Computed properties of La2VAlO6 (P4/mmm)

This crystal was derived from La2TiAlO6 (P4/mmm; itself made from LaAlO3 by substitution) by replacing Ti by Fe, then replacing Fe by V.

Structure relaxed by PBEsol in the program Quantum ESPRESSO. Relaxed separately: the machine-learned potential MACE-MPA-0.

Computing times, on virtual CPUs of a shared server
Method | k-points | One run
PBEsol (Quantum ESPRESSO) | 8×8×4 | 2.1 min on 8 CPUs
MACE-MPA-0 | n/a | under 1 s on 1 CPU
One run is the wall time to compute the 10-atom cell from scratch, at fixed geometry with those k-points, plus any analysis of its bands, orbitals and charges, which differs between methods.

A machine-learned potential finds that this structure, once disturbed, distorts and gains at least 46 meV per atom. The density of states is a broadened average over interpolated bands, and can be 20% or more from the value at the Fermi level itself. PBEsol often misses the gap of magnetic compounds like this one. The spins were started parallel, and another order may lie lower.

The crystal is tetragonal (P4/mmm). Its primitive cell in JSON:
{"lattice_angstrom": [[3.8112, 0.0, 0.0], [0.0, 3.8112, 0.0], [0.0, 0.0, 7.6765]], "species": ["O", "O", "O", "O", "O", "O", "Al", "V", "La", "La"], "fractional": [[0.5, 0.0, 0.0], [0.0, 0.5, 0.0], [0.0, 0.0, 0.2571], [0.5, 0.0, 0.5], [0.0, 0.5, 0.5], [0.0, 0.0, 0.7429], [0.0, 0.0, 0.5], [0.0, 0.0, 0.0], [0.5, 0.5, 0.253], [0.5, 0.5, 0.747]]}

Property | Method and value
Formation energy (eV/atom) | PBEsol gives −3.192
Spin moment per atom (μB) | PBEsol gives 0.17
Volume per atom (Å³) | PBEsol gives 11.15, MACE-MPA-0 gives 11.73
Bulk modulus (GPa) | MACE-MPA-0 gives 183
Density of states at E_F (states/eV per atom) | PBEsol gives 0.21

It has no band gap in PBEsol, and the states at the Fermi level are mainly V d.

At 0 K, MACE-MPA-0 finds it unstable, with imaginary vibration in a supercell of 40 atoms (down to 213i cm⁻¹).